Relaxed structures: MgSc3S

In MgSc3S, one Mg atom in 8 was replaced by Mn or Fe. All runs used one cell of 40 atoms, in which the atoms and the lattice relaxed.

MgSc3S (Pm-3m), relaxed in PBEsol:
{"group": "Pm-3m", "cell": {"a": 4.826}, "sites": [["Mg", "1a", 0, 0, 0], ["S", "1b", 0.5, 0.5, 0.5], ["Sc", "3c", 0, 0.5, 0.5]]}

MgSc3S (Pm-3m), relaxed in HSE06:
{"group": "Pm-3m", "cell": {"a": 4.858}, "sites": [["Mg", "1a", 0, 0, 0], ["S", "1b", 0.5, 0.5, 0.5], ["Sc", "3c", 0, 0.5, 0.5]]}

MgSc3S (Pm-3m), relaxed in HISS:
{"group": "Pm-3m", "cell": {"a": 4.855}, "sites": [["Mg", "1a", 0, 0, 0], ["S", "1b", 0.5, 0.5, 0.5], ["Sc", "3c", 0, 0.5, 0.5]]}

Mn substituting for Mg in MgSc3S (Pm-3m), 1 in 8, spin-polarized, relaxed in PBEsol:
40
Lattice="9.7043 -0.0006 0.0006 -0.0006 9.5675 0.0001 0.0006 0.0001 9.5688" pbc="T T T"
Sc 7.412 9.565 1.965
Sc 2.424 4.782 2.083
Sc 0.003 2.311 2.302
Sc 4.855 2.342 2.341
Sc 4.854 7.221 2.336
Sc 0.002 7.25 2.309
S 2.432 2.397 2.376
S 7.278 2.378 2.394
S 2.432 7.166 2.376
S 7.277 7.184 2.394
Sc 7.292 4.781 2.618
Sc 2.352 9.565 2.607
Sc 7.289 2.08 4.779
Sc 2.415 2.618 4.778
Mg 0.004 4.782 4.78
Mg 4.854 4.781 4.779
Sc 2.42 6.945 4.778
Sc 7.284 7.482 4.779
Mg 0.018 9.565 4.779
Mg 4.79 9.565 4.779
Sc 7.29 4.781 6.938
Sc 2.354 9.565 6.949
Sc 4.856 2.341 7.214
S 2.433 2.397 7.18
S 7.279 2.378 7.163
Sc 0.003 7.25 7.247
S 2.432 7.166 7.18
Sc 4.855 7.222 7.219
S 7.278 7.184 7.163
Sc 0.004 2.313 7.254
Sc 2.426 4.782 7.474
Sc 7.413 9.565 7.591
Sc 2.305 1.978 9.562
Sc 7.349 2.619 9.563
Mg 4.914 4.781 9.561
Mg 9.697 4.781 9.562
Sc 7.354 6.943 9.563
Sc 2.298 7.585 9.562
Mn 0.007 9.566 9.562
Mg 4.853 9.565 9.561

Fe substituting for Mg in MgSc3S (Pm-3m), 1 in 8, spin-polarized, relaxed in PBEsol:
40
Lattice="9.7411 0 -0.0004 0 9.5131 0 -0.0004 0 9.5105" pbc="T T T"
Mg 4.861 0.003 0.004
Fe 9.728 0.003 0.004
Sc 7.362 1.785 0.005
Sc 2.535 2.71 0.006
Mg 0.14 4.759 0.005
Mg 4.899 4.759 0.005
Sc 2.535 6.809 0.006
Sc 7.362 7.734 0.005
Sc 2.359 0.003 1.79
Sc 9.735 2.029 2.023
Sc 7.438 4.759 1.973
Sc 9.735 7.489 2.023
S 2.409 2.361 2.395
Sc 4.864 2.37 2.379
S 7.319 2.393 2.363
Sc 4.864 7.148 2.379
S 7.319 7.126 2.363
S 2.409 7.158 2.395
Sc 7.203 0.003 2.711
Sc 2.349 4.759 2.679
Mg 4.833 0.003 4.763
Mg 9.594 0.003 4.761
Sc 2.288 1.972 4.761
Sc 7.387 2.677 4.761
Mg 4.867 4.759 4.762
Mg 9.737 4.759 4.761
Sc 7.387 6.841 4.761
Sc 2.288 7.546 4.761
Sc 7.202 0.003 6.811
Sc 2.346 4.759 6.843
S 2.409 2.36 7.127
Sc 4.864 2.374 7.143
Sc 4.864 7.144 7.143
S 2.409 7.158 7.127
S 7.319 2.393 7.159
S 7.319 7.126 7.159
Sc 9.734 2.027 7.499
Sc 7.441 4.759 7.549
Sc 9.734 7.492 7.499
Sc 2.36 0.003 7.733
